Cs2Co2As2O7 (Cm)

The starting structure is that of Cs2Al2As2O7 (Imm2), with Al replaced by Co.

VASP relaxed the atoms and the lattice in PBE+U, with PBE PAW potentials (O, Co, As, Cs_sv), a 520 eV cutoff, Gaussian smearing of 0.05 eV, U = 3.32 eV on Co d and 3×3×3 k-points along the computed cell's own vectors. r2SCAN was run once at that geometry, with no U, from the same starting spins. The spins are collinear and spin–orbit coupling is left out, so no moment has an orbital part. An atom's moment is the part within a sphere round it, so the atoms' moments needn't add up to the cell's. In a test, such moments on V to Ni lay typically 0.2 to 0.4 μB from measured ordered moments. In a test, a search of spin orders like the one below ended with antiparallel spins for three in four known antiferromagnets, and with parallel ones for seven in eight ferromagnets.

Computing times, on virtual CPUs of a shared Intel Xeon server
Method | k-points | Work | Runs | Total CPU time
PBE+U (VASP) | 3×3×3 | 1 cell of 26 atoms, relaxed | 34 | 25 h
r2SCAN (VASP) | 3×3×3 | 1 cell of 26 atoms, fixed geometry | 1 | 78 min
A total includes any relaxation, mostly from another method's geometry, and further runs for band edges, spin states, other properties or references, whose cells and meshes can differ.

The PBE+U formation energy is against the pure elements, each relaxed by the same method but with no U on Co. It includes the fitted corrections of Wang et al. (2021) that the Materials Project uses: −0.687 eV for each O and −1.638 eV for each Co. In a test on known compounds, such values lay typically 0.05 eV per atom from measured enthalpies, and over 0.18 in one case of ten. It doesn't show whether the crystal is stable against other compounds.

The crystal is monoclinic (Cm). Its 26-atom cell in POSCAR format:
Cs2Co2As2O7
1.0
2.8116 5.1287 -4.5617
-2.8116 5.1287 4.5617
8.4693 -5.1287 4.5825
O Co As Cs
14 4 4 4
Direct
0.5701 0.2727 0.3658
0.4929 0.9985 0.4914
0.7339 0.0974 0.1656
0.4003 0.2405 0.1009
0.8604 0.7006 0.1009
0.0931 0.7957 0.3658
0.0682 0.4317 0.1656
0.0701 0.2727 0.8658
0.9929 0.9985 0.9914
0.2339 0.0974 0.6656
0.9003 0.2405 0.6009
0.3604 0.7006 0.6009
0.5931 0.7957 0.8658
0.5682 0.4317 0.6656
0.8052 0.8963 0.0331
0.1367 0.2278 0.0331
0.3052 0.8963 0.5331
0.6367 0.2278 0.5331
0.5061 0.0881 0.1921
0.104 0.686 0.1921
0.0061 0.0881 0.6921
0.604 0.686 0.6921
0.671 0.6533 0.3243
0.1233 0.2809 0.4042
0.171 0.6533 0.8243
0.6233 0.2809 0.9042

Spin moments in μB, in the same order of atoms:
PBE+U: 0.14 0.00 0.14 −0.14 0.14 −0.14 −0.14 −0.14 0.00 −0.14 0.14 −0.14 0.14 0.14 2.93 −2.93 −2.93 2.93 0.01 −0.01 −0.01 0.01 0.00 0.00 0.00 0.00
r2SCAN: 0.16 0.00 0.16 −0.16 0.15 −0.16 −0.16 −0.16 0.00 −0.16 0.15 −0.16 0.16 0.16 2.86 −2.86 −2.86 2.86 0.00 0.00 0.00 0.00 0.00 0.00 0.00 0.00

Net spin moment of the 26-atom cell: PBE+U gives 0.00 μB, r2SCAN gives 0.00 μB
Formation energy: PBE+U gives −1.657 eV/atom
Volume: PBE+U gives 20.32 Å³ per atom

In PBE+U the state given has antiparallel spins that cancel, and a gap at the computed k-points. Its spins started with sizes of 4 μB on Co. The cell was doubled to hold this order. The crystal was first relaxed from a start with parallel spins, and two other patterns of signs were then tried at that geometry. The lower lay 176 meV per atom of Co below the first state, so it was relaxed in its turn and is the one given. The first had parallel spins, with a net moment of 16.00 μB for this cell. An order that wasn't tried may lie lower. The relaxation kept the symmetry of the atoms and their starting spins. Any distortions of under 0.02 Å were then averaged out. The crystal started in the space group Imm2 and ended in Cm. That change may belong to this one state at 0 K, and need not be seen in a sample.